Relaxed structures: TlBi

The crystal structure of TlBi was changed from CsCl type to CuPt type or NiAs type. The composition was held, and the atoms and the lattice relaxed within each structure's symmetry.

TlBi (Pm-3m), unstable to distortion according to a learned potential, relaxed in PBEsol:
{"group": "Pm-3m", "cell": {"a": 3.891}, "sites": [["Bi", "1b", 0.5, 0.5, 0.5], ["Tl", "1a", 0, 0, 0]]}

TlBi (R-3m), unstable to distortion according to a learned potential, relaxed in PBEsol:
{"group": "R-3m", "cell": {"a": 3.453, "c": 17.327}, "sites": [["Bi", "3b", 0, 0, 0.5], ["Tl", "3a", 0, 0, 0]]}
